Relaxed structures: LaAlTa2O8

One point defect at a time was put into LaAlTa2O8: Ta vacancy (site 1 of 2); Al-on-Ta antisite (site 2 of 2); Al interstitial. The perfect cell has 24 atoms. Its lattice was held, and the atoms relaxed.

LaAlTa2O8 (Cm), relaxed in PBEsol:
{"group": "Cm", "cell": {"a": 15.025, "b": 3.855, "c": 5.618, "beta": 100.34}, "sites": [["Al", "2a", 0.2213, 0, 0.5542], ["La", "2a", 0.3095, 0.5, 0.1026], ["O", "2a", 0.0121, 0.5, 0.5453], ["O", "2a", 0.1095, 0, 0.3499], ["O", "2a", 0.1548, 0.5, 0.0224], ["O", "2a", 0.2047, 0.5, 0.5206], ["O", "2a", 0.2882, 0, 0.851], ["O", "2a", 0.3211, 0, 0.4037], ["O", "2a", 0.4036, 0.5, 0.7492], ["O", "2a", 0.469, 0, 0.0614], ["Ta", "2a", 0.0879, 0.5, 0.2654], ["Ta", "2a", 0.4183, 0, 0.7074]]}

A neutral Ta vacancy (site 1 of 2) in LaAlTa2O8 (Cm), 24-atom cell, spin-polarized, relaxed in PBEsol:
23
Lattice="-0.5116 3.8551 -5.5944 -0.5116 -3.8551 -5.5944 -7.4823 1.9276 -0.6698" pbc="T T T"
O -2.607 -0.141 -9.652
O -5.593 -0.023 -9.442
O -3.801 1.879 -8.874
Al -4.035 -0.22 -8.523
O -0.937 -1.754 -8.137
O -1.027 1.711 -8.086
Ta -6.986 3.829 -7.925
Ta -6.858 0.033 -7.804
O -6.519 1.945 -7.717
O -4.747 0.055 -6.931
O -4.841 3.879 -6.804
O -7.047 -0.028 -5.944
O -7.397 3.812 -5.929
La -5.585 -1.887 -5.506
La -5.331 1.917 -5.506
O -2.913 2.03 -5.518
O -2.979 -1.857 -4.482
Ta -1.55 1.839 -4.174
O -5.058 0.01 -3.815
O -2.037 0.065 -3.75
Al -3.557 0.247 -2.781
O -3.165 1.943 -2.728
O -6.182 1.919 -2.152

A neutral Ta vacancy (site 1 of 2) in LaAlTa2O8 (Cm), 24-atom cell, spin-polarized, relaxed in r2SCAN (doubtful):
23
Lattice="-0.5463 3.8626 -5.638 -0.5463 -3.8626 -5.638 -7.4819 1.9313 -0.7215" pbc="T T T"
O -2.738 -0.181 -9.805
O -5.668 0.007 -9.543
O -3.821 1.885 -9.001
Al -4.114 -0.213 -8.641
O -1.003 -1.753 -8.169
O -1.067 1.75 -8.142
Ta -7.043 3.843 -8.023
Ta -6.921 0.04 -7.883
O -6.613 1.954 -7.772
O -4.8 0.089 -7.048
O -4.847 3.856 -6.892
O -7.101 -0.054 -6.029
O -7.434 3.856 -6.006
La -5.57 -1.895 -5.613
La -5.398 1.919 -5.561
O -2.932 1.906 -5.589
O -2.872 -1.867 -4.527
Ta -1.555 1.871 -4.159
O -5.062 -0.01 -3.859
O -2.034 0.097 -3.751
Al -3.568 0.257 -2.827
O -3.236 1.96 -2.774
O -6.182 1.928 -2.224

A neutral Al-on-Ta antisite (site 2 of 2) in LaAlTa2O8 (Cm), 24-atom cell, spin-polarized, relaxed in PBEsol:
24
Lattice="-0.5116 3.8551 -5.5944 -0.5116 -3.8551 -5.5944 -7.4823 1.9276 -0.6698" pbc="T T T"
O -5.625 0.004 -9.424
O -2.444 0.001 -9.444
Al -4.066 -0.083 -8.458
O -3.753 1.906 -8.467
O -0.942 -1.865 -8.21
O -0.789 1.874 -8.045
Ta -6.913 0.012 -7.844
Al -6.728 3.85 -7.745
O -6.647 1.925 -7.572
O -4.917 -0.066 -6.869
O -4.938 3.916 -6.889
O -7.556 -0.04 -5.9
O -7.436 3.903 -5.943
O -2.81 1.903 -5.74
La -5.11 1.923 -5.519
La -5.519 -1.925 -5.393
O -3.104 -1.937 -5.124
Ta -1.608 1.923 -4.352
Ta -1.406 -1.921 -3.873
O -5.129 -0.005 -3.835
O -1.924 0.002 -3.801
O -3.263 1.942 -3.034
Al -3.601 0.104 -2.886
O -6.215 1.93 -2.042

A neutral Al-on-Ta antisite (site 2 of 2) in LaAlTa2O8 (Cm), 24-atom cell, spin-polarized, relaxed in r2SCAN:
24
Lattice="-0.5463 3.8626 -5.638 -0.5463 -3.8626 -5.638 -7.4819 1.9313 -0.7215" pbc="T T T"
O -2.531 0.025 -9.578
O -5.653 0.003 -9.516
Al -4.118 -0.114 -8.537
O -3.801 1.892 -8.524
O -0.966 -1.84 -8.314
O -0.825 1.856 -8.102
Ta -6.971 0.003 -7.967
Al -6.766 3.852 -7.847
O -6.682 1.916 -7.667
O -4.976 3.939 -6.977
O -4.939 -0.083 -6.948
O -7.573 -0.018 -5.968
O -7.467 3.888 -6.044
O -2.834 1.899 -5.78
La -5.189 1.92 -5.629
La -5.627 -1.928 -5.474
O -3.116 -1.941 -5.181
Ta -1.637 1.927 -4.403
Ta -1.395 -1.924 -3.874
O -5.128 -0.004 -3.875
O -1.975 -0.016 -3.849
O -3.246 1.954 -3.05
Al -3.626 0.163 -2.921
O -6.254 1.944 -2.082

A neutral Al interstitial in LaAlTa2O8 (Cm), 24-atom cell, spin-polarized, relaxed in PBEsol:
25
Lattice="-0.5116 3.8551 -5.5944 -0.5116 -3.8551 -5.5944 -7.4823 1.9276 -0.6698" pbc="T T T"
O -2.596 0.093 -9.894
O -5.772 0.144 -9.451
Al -4.158 0.139 -8.662
O -3.667 1.961 -8.609
O -0.833 1.68 -8.096
O -1.151 -1.25 -7.976
Ta -6.779 3.993 -7.817
Ta -6.957 0.16 -7.512
O -6.514 2.078 -7.349
O -4.865 0.041 -6.984
O -4.715 4.012 -6.876
Al -1.792 -0.317 -6.47
O -7.335 4.136 -5.863
O -2.37 1.299 -5.814
O -2.899 -1.398 -5.603
O -6.981 -0.216 -5.556
La -4.718 1.979 -5.543
La -5.181 -1.847 -5.36
Ta -1.38 -1.831 -4.288
Ta -1.474 2.031 -4.173
O -4.984 0.081 -3.766
O -1.665 0.107 -3.501
O -3.316 2.073 -3.319
Al -3.391 -0.015 -2.872
O -6.387 2.072 -2.177
